Relaxed structures: Hf3SnS4Se4

In Hf3SnS4Se4, one S atom in 12 (site 2 of 4) was replaced by Br or Sb. All runs used one cell of 36 atoms, in which the atoms and the lattice relaxed.

Hf3SnS4Se4 (P3m1), relaxed in r2SCAN+D3(BJ) (VASP):
{"group": "P3m1", "cell": {"a": 3.695, "c": 24.215}, "sites": [["Hf", "1a", 0, 0, 0.2554], ["Hf", "1a", 0, 0, 0.4932], ["Hf", "1a", 0, 0, 0.9955], ["S", "1b", "1/3", "2/3", 0.3123], ["S", "1b", "1/3", "2/3", 0.815], ["S", "1c", "2/3", "1/3", 0.4365], ["S", "1c", "2/3", "1/3", 0.9387], ["Se", "1b", "1/3", "2/3", 0.0614], ["Se", "1b", "1/3", "2/3", 0.5592], ["Se", "1c", "2/3", "1/3", 0.1895], ["Se", "1c", "2/3", "1/3", 0.6884], ["Sn", "1a", 0, 0, 0.7549]]}

Hf3SnS4Se4 (P3m1), relaxed in rev-vdW-DF2 (VASP):
{"group": "P3m1", "cell": {"a": 3.697, "c": 24.067}, "sites": [["Hf", "1a", 0, 0, 0.2555], ["Hf", "1a", 0, 0, 0.4929], ["Hf", "1a", 0, 0, 0.9957], ["S", "1b", "1/3", "2/3", 0.3132], ["S", "1b", "1/3", "2/3", 0.8166], ["S", "1c", "2/3", "1/3", 0.4353], ["S", "1c", "2/3", "1/3", 0.9381], ["Se", "1b", "1/3", "2/3", 0.0632], ["Se", "1b", "1/3", "2/3", 0.5604], ["Se", "1c", "2/3", "1/3", 0.1881], ["Se", "1c", "2/3", "1/3", 0.6864], ["Sn", "1a", 0, 0, 0.7548]]}

Br substituting for S (site 2 of 4) in Hf3SnS4Se4 (P3m1), 1 in 12, spin-polarized, relaxed in r2SCAN+D3(BJ) (VASP):
{"group": "P31m", "cell": {"a": 6.405, "c": 24.334}, "sites": [["Br", "1a", 0, 0, 0.0682], ["Hf", "3c", 0, 0.6446, 0.0002], ["Hf", "3c", 0, 0.6667, 0.7435], ["Hf", "3c", 0, "2/3", 0.5073], ["S", "1a", 0, 0, 0.5639], ["S", "2b", "1/3", "2/3", 0.0593], ["S", "2b", "1/3", "2/3", 0.5639], ["S", "3c", 0, 0.3334, 0.6872], ["S", "3c", 0, 0.334, 0.1873], ["Se", "1a", 0, 0, 0.3135], ["Se", "1a", 0, 0, 0.8091], ["Se", "2b", "1/3", "2/3", 0.3135], ["Se", "2b", "1/3", "2/3", 0.8093], ["Se", "3c", 0, 0.3235, 0.9363], ["Se", "3c", 0, 0.3333, 0.4418], ["Sn", "3c", 0, 0.6668, 0.2475]]}

Br substituting for S (site 2 of 4) in Hf3SnS4Se4 (P3m1), 1 in 12, spin-polarized, relaxed in rev-vdW-DF2 (VASP):
{"group": "P31m", "cell": {"a": 6.406, "c": 24.187}, "sites": [["Br", "1a", 0, 0, 0.0689], ["Hf", "3c", 0, 0.6451, 0], ["Hf", "3c", 0, 0.6666, 0.7435], ["Hf", "3c", 0, 0.6667, 0.5076], ["S", "1a", 0, 0, 0.565], ["S", "2b", "1/3", "2/3", 0.0602], ["S", "2b", "1/3", "2/3", 0.565], ["S", "3c", 0, 0.3334, 0.6863], ["S", "3c", 0, 0.3342, 0.1857], ["Se", "1a", 0, 0, 0.3154], ["Se", "1a", 0, 0, 0.8106], ["Se", "2b", "1/3", "2/3", 0.3154], ["Se", "2b", "1/3", "2/3", 0.8108], ["Se", "3c", 0, 0.3234, 0.9346], ["Se", "3c", 0, 0.3333, 0.4405], ["Sn", "3c", 0, 0.6668, 0.2476]]}

Sb substituting for S (site 2 of 4) in Hf3SnS4Se4 (P3m1), 1 in 12, spin-polarized, relaxed in r2SCAN+D3(BJ) (VASP):
{"group": "P31m", "cell": {"a": 6.433, "c": 23.959}, "sites": [["Hf", "3c", 0, 0.6556, 0.0043], ["Hf", "3c", 0, 0.6666, 0.7455], ["Hf", "3c", 0, 0.6666, 0.506], ["S", "1a", 0, 0, 0.563], ["S", "2b", "1/3", "2/3", 0.0622], ["S", "2b", "1/3", "2/3", 0.563], ["S", "3c", 0, 0.3334, 0.6884], ["S", "3c", 0, 0.3349, 0.1815], ["Sb", "1a", 0, 0, 0.0813], ["Se", "1a", 0, 0, 0.3091], ["Se", "1a", 0, 0, 0.8116], ["Se", "2b", "1/3", "2/3", 0.31], ["Se", "2b", "1/3", "2/3", 0.8118], ["Se", "3c", 0, 0.3249, 0.9389], ["Se", "3c", 0, 0.3334, 0.4396], ["Sn", "3c", 0, 0.6663, 0.2428]]}

Sb substituting for S (site 2 of 4) in Hf3SnS4Se4 (P3m1), 1 in 12, spin-polarized, relaxed in rev-vdW-DF2 (VASP):
{"group": "P31m", "cell": {"a": 6.434, "c": 23.819}, "sites": [["Hf", "3c", 0, 0.6547, 0.0041], ["Hf", "3c", 0, 0.6666, 0.7453], ["Hf", "3c", 0, 0.6666, 0.5064], ["S", "1a", 0, 0, 0.5643], ["S", "2b", "1/3", "2/3", 0.0632], ["S", "2b", "1/3", "2/3", 0.5643], ["S", "3c", 0, 0.3334, 0.6875], ["S", "3c", 0, 0.3349, 0.1794], ["Sb", "1a", 0, 0, 0.0827], ["Se", "1a", 0, 0, 0.3108], ["Se", "1a", 0, 0, 0.813], ["Se", "2b", "1/3", "2/3", 0.3119], ["Se", "2b", "1/3", "2/3", 0.8133], ["Se", "3c", 0, 0.3246, 0.9373], ["Se", "3c", 0, 0.3336, 0.4385], ["Sn", "3c", 0, 0.6663, 0.2427]]}
